Relaxed structures: Fe2C

Biaxial strain was applied to Fe2C in the (100) plane. Positive strain is tensile. The atoms and the rest of the lattice relaxed, so that the only stress is the imposed one.

Fe2C (Pnnm), spin-polarized, relaxed in PBEsol (GPAW):
{"group": "Pnnm", "cell": {"a": 4.255, "b": 4.642, "c": 2.804}, "sites": [["C", "2a", 0, 0, 0], ["Fe", "4g", 0.2472, 0.6532, 0]]}

Fe2C (Pnnm), -1.5% biaxial strain in the (100) plane, spin-polarized, relaxed in PBEsol (GPAW):
{"group": "Pnnm", "cell": {"a": 4.324, "b": 4.572, "c": 2.761}, "sites": [["C", "2a", 0, 0, 0], ["Fe", "4g", 0.2458, 0.651, 0]]}

Fe2C (Pnnm), +1.5% biaxial strain in the (100) plane, spin-polarized, relaxed in PBEsol (GPAW):
{"group": "Pnnm", "cell": {"a": 4.188, "b": 4.712, "c": 2.846}, "sites": [["C", "2a", 0, 0, 0], ["Fe", "4g", 0.2485, 0.6551, 0]]}

Fe2C (Pnnm), +3% biaxial strain in the (100) plane, spin-polarized, relaxed in PBEsol (GPAW):
{"group": "Pnnm", "cell": {"a": 4.124, "b": 4.781, "c": 2.888}, "sites": [["C", "2a", 0, 0, 0], ["Fe", "4g", 0.2499, 0.1569, 0.5]]}

Fe2C (Pnnm), +3% biaxial strain in the (100) plane, other dimensions held, spin-polarized, relaxed in PBEsol (GPAW):
{"group": "Pnnm", "cell": {"a": 4.255, "b": 4.781, "c": 2.888}, "sites": [["C", "2a", 0, 0, 0], ["Fe", "4g", 0.2464, 0.1579, 0.5]]}
